Crystal record: VPtO4 (I41md)

This crystal was derived from TiPtO4 (I41md) by replacing Ti by Mn, then replacing Mn by V.

Structure relaxed by r2SCAN in our DFT code. Relaxed separately: the hybrid HSE06 (our DFT code), PBEsol (our DFT code) and the machine-learned potential MACE-MPA-0.

Computing times, on virtual CPUs of a shared AMD EPYC server
Method | k-points | One run
r2SCAN (our DFT code) | 7×7×7 | 3.3 min on 1 CPU
PBEsol (our DFT code) | 7×7×7 | 1.9 min on 1 CPU
r2SCAN (our DFT code, second run) | 7×7×7 | 1.7 min on 1 CPU
TASK (VASP) | 7×7×7 | not given
HSE06 (our DFT code) | 7×7×7 | 77 s on 12 CPUs
MACE-MPA-0 | n/a | under 1 s on 1 CPU
PBEsol+DMFT (w2dynamics) | 8×8×8 | not given
One run is the wall time to compute the 12-atom cell from scratch, at fixed geometry with those k-points, plus any analysis of its bands, orbitals and charges, which differs between methods. DMFT's k-points and times are for primitive cells, which can have fewer atoms, and one run covers its bands and all the iterations of its loop.

Spin-orbit coupling is left out of the properties listed below, though the crystal holds Pt. Bulk VPtO4 was computed with one antiparallel order, which can lower its symmetry. At its relaxed geometry under PBEsol, the parallel order ends about 20 meV per magnetic atom lower, so the moment, gap and stability given are not the ground state's.

The crystal is tetragonal, I41md (No. 109), with a = 6.368 Å, c = 6.120 Å. Its sites are O 8b (0.198, 0, 0.003), 8b (0.190, 0, 0.489); V 4a (0, 0, 0.246); Pt 4a (0, 0, 0.749). V has 6 O at 1.91 to 1.95 Å; Pt has 6 O at 1.98 to 2.00 Å.

Band gap (eV): r2SCAN gives 0.60, HSE06 gives 2.24, PBEsol gives 0.00
Formation energy (eV/atom): r2SCAN gives −1.652, HSE06 gives −1.570, PBEsol gives −1.507
Volume per atom (Å³): r2SCAN gives 10.34, HSE06 gives 10.19, PBEsol gives 10.27, MACE-MPA-0 gives 10.83
Bulk modulus (GPa): PBEsol gives 254, MACE-MPA-0 gives 219
Shear modulus (GPa): PBEsol gives 93, MACE-MPA-0 gives 79
Debye temperature from elasticity (K): PBEsol gives 514, MACE-MPA-0 gives 476

In r2SCAN the valence edge is mainly V d and O p; the conduction edge is mainly V d. Dynamical mean-field theory (PBEsol+DMFT in w2dynamics; U = 5.8 eV and J = 0.64 eV on V d; a static U of 8 eV on O p) describes the paramagnet at 600 K. Such results depend on U and J, and some true Mott insulators stay metals. The paramagnet is a metal whose quasiparticles are damped, so its mass enhancement is rough. It has a mass enhancement of 5.0 and unscreened d moments of up to 1.0 μB.

At 0 K, r2SCAN finds no imaginary vibration at the zone centre.